Tetragonal Na4VO4 from first principles

Na4VO4 was built from Ag4VO4 (I-4) by replacing Ag by Na.

Method
Structure relaxed by PBEsol in the program VASP. Relaxed separately: the machine-learned potential PET-OMat-S.

Computing times, on virtual CPUs of a shared server
Method | k-points | One run
PBEsol (VASP) | 8×8×8 | 3.1 min on 2 CPUs
PET-OMat-S | n/a | under 1 s on 1 CPU
One run is the wall time to compute the 9-atom cell from scratch, at fixed geometry with those k-points, plus any analysis of its bands, orbitals and charges, which differs between methods.

The density of states is a broadened average over interpolated bands, and can be 20% or more from the value at the Fermi level itself.

Structure
The crystal is tetragonal (I-4). Its primitive cell in JSON:
{"lattice_angstrom": [[-2.507, 3.9875, -3.9875], [-2.507, -3.9875, 3.9875], [2.507, 3.9875, 3.9875]], "species": ["O", "O", "O", "O", "V", "Na", "Na", "Na", "Na"], "fractional": [[0.3506, 0.2866, 0.2435], [0.0431, 0.1071, 0.7565], [0.8929, 0.6494, 0.936], [0.7134, 0.9569, 0.064], [0.0, 0.0, 0.0], [0.6451, 0.8123, 0.3891], [0.4232, 0.256, 0.6109], [0.744, 0.3549, 0.1672], [0.1877, 0.5768, 0.8328]]}

Properties
Property | Method and value
Formation energy (eV/atom) | PBEsol gives −1.876
Volume per atom (Å³) | PBEsol gives 17.72, PET-OMat-S gives 18.02
Bulk modulus (GPa) | PET-OMat-S gives 34
Density of states at E_F (states/eV per atom) | PBEsol gives 0.21

It has no band gap in PBEsol.

Stability
At 0 K, PET-OMat-S finds no imaginary vibration in a supercell of 72 atoms.